Relaxed structures: Mg2Zn3O5

Biaxial strain was applied to Mg2Zn3O5 in the (0001) plane. Positive strain is tensile. Indices refer to the conventional cell of the ordered crystal (R3m). On the cubic axes of the simpler crystal in which Mg and Zn aren't told apart, (0001) is of the type {111}. The atoms and the rest of the lattice relaxed, so that the only stress is the imposed one.

Mg2Zn3O5 (R3m), +0.8% biaxial strain in the (0001) plane, relaxed in PBEsol (Quantum ESPRESSO):
{"group": "R3m", "cell": {"a": 3.252, "c": 39.132}, "sites": [["Mg", "3a", 0, 0, 0.2008], ["Mg", "3a", 0, 0, 0.8004], ["O", "3a", 0, 0, 0.1501], ["O", "3a", 0, 0, 0.3495], ["O", "3a", 0, 0, 0.5496], ["O", "3a", 0, 0, 0.7498], ["O", "3a", 0, 0, 0.9496], ["Zn", "3a", 0, 0, 0.0001], ["Zn", "3a", 0, 0, 0.3999], ["Zn", "3a", 0, 0, 0.6]]}

Mg2Zn3O5 (R3m), +1.6% biaxial strain in the (0001) plane, relaxed in PBEsol (Quantum ESPRESSO):
{"group": "R3m", "cell": {"a": 3.278, "c": 38.866}, "sites": [["Mg", "3a", 0, 0, 0.201], ["Mg", "3a", 0, 0, 0.8005], ["O", "3a", 0, 0, 0.1499], ["O", "3a", 0, 0, 0.3493], ["O", "3a", 0, 0, 0.5494], ["O", "3a", 0, 0, 0.7495], ["O", "3a", 0, 0, 0.9495], ["Zn", "3a", 0, 0, 0.0004], ["Zn", "3a", 0, 0, 0.4001], ["Zn", "3a", 0, 0, 0.6003]]}

Mg2Zn3O5 (R3m), +2.4% biaxial strain in the (0001) plane, relaxed in PBEsol (Quantum ESPRESSO):
{"group": "R3m", "cell": {"a": 3.304, "c": 38.673}, "sites": [["Mg", "3a", 0, 0, 0.2012], ["Mg", "3a", 0, 0, 0.8006], ["O", "3a", 0, 0, 0.1498], ["O", "3a", 0, 0, 0.3491], ["O", "3a", 0, 0, 0.5493], ["O", "3a", 0, 0, 0.7493], ["O", "3a", 0, 0, 0.9493], ["Zn", "3a", 0, 0, 0.0006], ["Zn", "3a", 0, 0, 0.4003], ["Zn", "3a", 0, 0, 0.6005]]}

Mg2Zn3O5 (R3m), +2.4% biaxial strain in the (0001) plane, other dimensions held, relaxed in PBEsol (Quantum ESPRESSO):
{"group": "R3m", "cell": {"a": 3.304, "c": 39.375}, "sites": [["Mg", "3a", 0, 0, 0.201], ["Mg", "3a", 0, 0, 0.8004], ["O", "3a", 0, 0, 0.1501], ["O", "3a", 0, 0, 0.3493], ["O", "3a", 0, 0, 0.5496], ["O", "3a", 0, 0, 0.7496], ["O", "3a", 0, 0, 0.9496], ["Zn", "3a", 0, 0, 0.0002], ["Zn", "3a", 0, 0, 0.3999], ["Zn", "3a", 0, 0, 0.6002]]}
